Relaxed structures: YbFe4Ge2

Films of YbFe4Ge2 with (100) faces were cut to different thicknesses. Each has the bulk's composition, and bare surfaces. The in-plane lattice was held at the bulk's, and all atoms relaxed.

The (100) surface of YbFe4Ge2 (P42/mnm), 3.5 Å film, spin-polarized, relaxed in PBEsol:
7
Lattice="7.0625 0 0 0 3.7761 0 0 0 16.0659" pbc="T T F"
Ge 5.264 1.888 6.458
Fe 2.775 1.888 7.218
Fe 4.37 0 7.374
Yb 0 0 8.033
Fe 2.693 0 8.692
Fe 4.287 1.888 8.848
Ge 1.799 1.888 9.608

The (100) surface of YbFe4Ge2 (P42/mnm), 7.1 Å film, spin-polarized, relaxed in PBEsol:
14
Lattice="7.0625 0 0 0 3.7761 0 0 0 19.5971" pbc="T T F"
Ge 5.131 1.888 6.319
Fe 4.225 0 7.294
Fe 2.802 1.888 7.453
Yb 7.041 0 7.833
Fe 4.635 1.888 8.737
Fe 2.904 0 9.093
Ge 1.513 1.888 9.474
Ge 5.044 0 10.123
Fe 6.435 1.888 10.504
Fe 1.104 0 10.86
Yb 3.509 1.888 11.764
Fe 6.333 0 12.144
Fe 0.693 1.888 12.303
Ge 1.6 0 13.279

The (100) surface of YbFe4Ge2 (P42/mnm), 10.6 Å film, spin-polarized, relaxed in PBEsol:
21
Lattice="7.0625 0 0 0 3.7761 0 0 0 23.1284" pbc="T T F"
Ge 5.138 1.888 6.319
Fe 4.283 0 7.358
Fe 2.819 1.888 7.501
Yb 0.052 0 7.766
Fe 4.681 1.888 8.74
Fe 2.903 0 9.111
Ge 1.474 1.888 9.479
Ge 5.171 0 10.058
Fe 6.487 1.888 10.568
Fe 0.947 0 10.886
Yb 3.531 1.888 11.564
Fe 6.115 0 12.243
Fe 0.575 1.888 12.561
Ge 1.891 0 13.07
Ge 5.588 1.888 13.649
Fe 4.16 0 14.017
Fe 2.381 1.888 14.388
Yb 7.011 0 15.362
Fe 4.243 1.888 15.628
Fe 2.78 0 15.771
Ge 1.924 1.888 16.809
